Relaxed structures: Mg3V2O8

In Mg3V2O8, one V atom in 4 was replaced by Ti, Nb or Sn. All runs used one cell of 26 atoms, in which the atoms and the lattice relaxed.

Mg3V2O8 (R-3m), relaxed in r2SCAN:
{"group": "R-3m", "cell": {"a": 5.992, "c": 13.728}, "sites": [["Mg", "9d", 0, 0.5, 0.5], ["O", "6c", 0, 0, 0.2445], ["O", "18h", 0.0253, 0.5126, 0.2491], ["V", "6c", 0, 0, 0.376]]}

Ti substituting for V in Mg3V2O8 (R-3m), 1 in 4, spin-polarized, relaxed in r2SCAN:
{"group": "R3m", "cell": {"a": 6.039, "c": 27.341}, "sites": [["Mg", "9b", 0.0025, 0.5012, 0.75], ["Mg", "9b", 0.0049, 0.5025, 0.2489], ["O", "3a", 0, 0, 0.1206], ["O", "3a", 0, 0, 0.3772], ["O", "3a", 0, 0, 0.624], ["O", "3a", 0, 0, 0.8776], ["O", "9b", 0.0063, 0.5031, 0.8771], ["O", "9b", 0.0249, 0.5125, 0.3753], ["O", "9b", 0.1799, 0.3598, 0.458], ["O", "9b", 0.1803, 0.3605, 0.9571], ["Ti", "3a", 0, 0, 0.189], ["V", "3a", 0, 0, 0.3115], ["V", "3a", 0, 0, 0.6887], ["V", "3a", 0, 0, 0.812]]}

Ti substituting for V in Mg3V2O8 (R-3m), 1 in 4, spin-polarized, relaxed in PBEsol:
{"group": "R3m", "cell": {"a": 6.051, "c": 27.252}, "sites": [["Mg", "9b", 0.0025, 0.5012, 0.7501], ["Mg", "9b", 0.0051, 0.5026, 0.2488], ["O", "3a", 0, 0, 0.1205], ["O", "3a", 0, 0, 0.3774], ["O", "3a", 0, 0, 0.6239], ["O", "3a", 0, 0, 0.8777], ["O", "9b", 0.0074, 0.5037, 0.877], ["O", "9b", 0.0252, 0.5126, 0.3753], ["O", "9b", 0.18, 0.36, 0.458], ["O", "9b", 0.1803, 0.3606, 0.9573], ["Ti", "3a", 0, 0, 0.189], ["V", "3a", 0, 0, 0.3115], ["V", "3a", 0, 0, 0.6887], ["V", "3a", 0, 0, 0.812]]}

Nb substituting for V in Mg3V2O8 (R-3m), 1 in 4, relaxed in r2SCAN:
{"group": "R3m", "cell": {"a": 6.02, "c": 27.846}, "sites": [["Mg", "9b", 0.1669, 0.3337, 0.5851], ["Mg", "9b", 0.1682, 0.3364, 0.0827], ["Nb", "3a", 0, 0, 0.8118], ["O", "3a", 0, 0, 0.1228], ["O", "3a", 0, 0, 0.3756], ["O", "3a", 0, 0, 0.6225], ["O", "3a", 0, 0, 0.8812], ["O", "9b", 0.0273, 0.5136, 0.8758], ["O", "9b", 0.028, 0.514, 0.3755], ["O", "9b", 0.1686, 0.3373, 0.4558], ["O", "9b", 0.1794, 0.3588, 0.958], ["V", "3a", 0, 0, 0.1881], ["V", "3a", 0, 0, 0.3115], ["V", "3a", 0, 0, 0.6876]]}

Nb substituting for V in Mg3V2O8 (R-3m), 1 in 4, relaxed in PBEsol:
{"group": "R3m", "cell": {"a": 6.029, "c": 27.778}, "sites": [["Mg", "9b", 0.1668, 0.3336, 0.585], ["Mg", "9b", 0.1681, 0.3362, 0.0827], ["Nb", "3a", 0, 0, 0.8116], ["O", "3a", 0, 0, 0.1227], ["O", "3a", 0, 0, 0.3756], ["O", "3a", 0, 0, 0.6225], ["O", "3a", 0, 0, 0.8811], ["O", "9b", 0.0275, 0.5138, 0.8758], ["O", "9b", 0.0283, 0.5142, 0.3755], ["O", "9b", 0.1686, 0.3372, 0.456], ["O", "9b", 0.1794, 0.3589, 0.958], ["V", "3a", 0, 0, 0.1881], ["V", "3a", 0, 0, 0.3115], ["V", "3a", 0, 0, 0.6877]]}

Sn substituting for V in Mg3V2O8 (R-3m), 1 in 4, spin-polarized, relaxed in r2SCAN:
{"group": "R3m", "cell": {"a": 6.042, "c": 27.871}, "sites": [["Mg", "9b", 0.0007, 0.5004, 0.748], ["Mg", "9b", 0.0028, 0.5014, 0.2511], ["O", "3a", 0, 0, 0.1167], ["O", "3a", 0, 0, 0.377], ["O", "3a", 0, 0, 0.6256], ["O", "3a", 0, 0, 0.8773], ["O", "9b", 0.0253, 0.5127, 0.3753], ["O", "9b", 0.174, 0.3481, 0.2116], ["O", "9b", 0.1806, 0.3611, 0.4578], ["O", "9b", 0.1814, 0.3627, 0.9572], ["Sn", "3a", 0, 0, 0.1868], ["V", "3a", 0, 0, 0.312], ["V", "3a", 0, 0, 0.689], ["V", "3a", 0, 0, 0.8123]]}

Sn substituting for V in Mg3V2O8 (R-3m), 1 in 4, spin-polarized, relaxed in PBEsol:
{"group": "R3m", "cell": {"a": 6.058, "c": 27.772}, "sites": [["Mg", "9b", 0.0007, 0.5003, 0.7482], ["Mg", "9b", 0.003, 0.5015, 0.251], ["O", "3a", 0, 0, 0.1167], ["O", "3a", 0, 0, 0.3772], ["O", "3a", 0, 0, 0.6255], ["O", "3a", 0, 0, 0.8774], ["O", "9b", 0.0256, 0.5128, 0.3753], ["O", "9b", 0.1749, 0.3497, 0.2113], ["O", "9b", 0.1808, 0.3617, 0.4578], ["O", "9b", 0.1817, 0.3634, 0.9572], ["Sn", "3a", 0, 0, 0.1874], ["V", "3a", 0, 0, 0.312], ["V", "3a", 0, 0, 0.6891], ["V", "3a", 0, 0, 0.8123]]}
